Relaxed structures: Sc6PtBi2

One point defect at a time was put into Sc6PtBi2: Bi vacancy; Sc interstitial. The perfect cell has 27 atoms. Its lattice was held, and the atoms relaxed.

Sc6PtBi2 (P31m), relaxed in r2SCAN:
{"group": "P31m", "cell": {"a": 7.841, "c": 3.949}, "sites": [["Bi", "2b", "1/3", "2/3", 0.4999], ["Pt", "1a", 0, 0, 0.0001], ["Sc", "3c", 0, 0.3853, 0.9999], ["Sc", "3c", 0, 0.7604, 0.5001]]}

Sc6PtBi2 (P31m), relaxed in PBEsol:
{"group": "P31m", "cell": {"a": 7.785, "c": 3.884}, "sites": [["Bi", "2b", "1/3", "2/3", 0.5001], ["Pt", "1a", 0, 0, 0.9999], ["Sc", "3c", 0, 0.2404, 0.4999], ["Sc", "3c", 0, 0.6132, 0.0001]]}

A neutral Bi vacancy in Sc6PtBi2 (P31m), 27-atom cell, relaxed in r2SCAN:
{"group": "R3", "cell": {"a": 13.58, "c": 11.846}, "sites": [["Bi", "3a", 0, 0, 0.4938], ["Bi", "3a", 0, 0, 0.8356], ["Bi", "9b", 0.0001, 0.3326, 0.8332], ["Pt", "9b", 0.0052, 0.6523, 0.6673], ["Sc", "9b", 0.0759, 0.8211, 0.5023], ["Sc", "9b", 0.0786, 0.5878, 0.4895], ["Sc", "9b", 0.0786, 0.8347, 0.1756], ["Sc", "9b", 0.1994, 0.4538, 0.0069], ["Sc", "9b", 0.2001, 0.4616, 0.3339], ["Sc", "9b", 0.2029, 0.4598, 0.6593]]}

A neutral Bi vacancy in Sc6PtBi2 (P31m), 27-atom cell, relaxed in PBEsol:
{"group": "R3", "cell": {"a": 13.484, "c": 11.653}, "sites": [["Bi", "3a", 0, 0, 0.1684], ["Bi", "3a", 0, 0, 0.8277], ["Bi", "9b", 0.0008, 0.3335, 0.8333], ["Pt", "9b", 0.0022, 0.6546, 0.0005], ["Sc", "9b", 0.0767, 0.8225, 0.8361], ["Sc", "9b", 0.0784, 0.8352, 0.5061], ["Sc", "9b", 0.0788, 0.5864, 0.825], ["Sc", "9b", 0.2, 0.4554, 0.3385], ["Sc", "9b", 0.2011, 0.4613, 0.6669], ["Sc", "9b", 0.2029, 0.4612, 0.995]]}

A neutral Sc interstitial in Sc6PtBi2 (P31m), 27-atom cell, relaxed in r2SCAN:
28
Lattice="7.8407 0 3.9486 -3.9203 6.7902 3.9486 -3.9203 -6.7902 3.9486" pbc="T T T"
Sc 0.778 -1.566 2.04
Sc -1.769 -3.307 3.862
Sc -1.777 -0.824 3.87
Sc 3.064 0.069 3.913
Pt 0.422 0.426 4.035
Sc -1.537 2.452 4.047
Sc 5.923 0.183 5.314
Sc 0.729 -1.612 5.692
Sc -3.086 -5.104 5.832
Bi -0.062 -4.559 5.945
Bi -3.901 -2.217 5.917
Bi 3.878 -2.161 5.886
Bi -3.944 2.21 5.856
Bi -0.106 4.562 5.94
Bi 3.846 2.25 5.968
Sc 0.847 1.706 6.264
Sc -1.905 0.111 6.487
Sc 2.283 -3.946 7.737
Pt -7.556 0.153 7.792
Sc -1.62 -2.718 7.922
Sc -4.794 0.016 7.92
Sc 3.008 -0.023 7.905
Pt 0.211 -0.396 7.99
Sc -1.691 2.782 7.964
Sc 2.296 4.111 7.993
Sc 0.804 1.654 9.622
Sc -1.878 0.014 9.861
Sc 0.923 -1.78 10.085

A neutral Sc interstitial in Sc6PtBi2 (P31m), 27-atom cell, relaxed in PBEsol:
28
Lattice="7.7849 0 3.8845 -3.8925 6.7419 3.8845 -3.8925 -6.7419 3.8845" pbc="T T T"
Sc 0.765 -1.544 1.996
Sc -1.753 -3.307 3.805
Sc -1.851 -0.796 3.805
Sc 3.024 0.049 3.86
Pt 0.377 0.383 3.971
Sc -1.511 2.455 3.952
Sc 5.882 0.191 5.211
Sc 0.722 -1.622 5.606
Bi -3.893 2.199 5.737
Sc -3.037 -5.064 5.756
Bi -3.866 -2.197 5.839
Bi 3.848 -2.156 5.776
Bi -0.105 4.528 5.835
Bi -0.033 -4.543 5.865
Bi 3.82 2.222 5.878
Sc 0.854 1.693 6.153
Sc -1.89 0.117 6.393
Sc 2.282 -3.893 7.655
Pt -7.518 0.183 7.651
Sc -1.598 -2.705 7.803
Sc -4.76 0.028 7.787
Sc 2.965 -0.04 7.77
Sc -1.676 2.772 7.822
Sc 2.286 4.084 7.846
Pt 0.199 -0.385 7.873
Sc 0.834 1.662 9.448
Sc -1.857 -0.001 9.708
Sc 0.925 -1.775 9.942
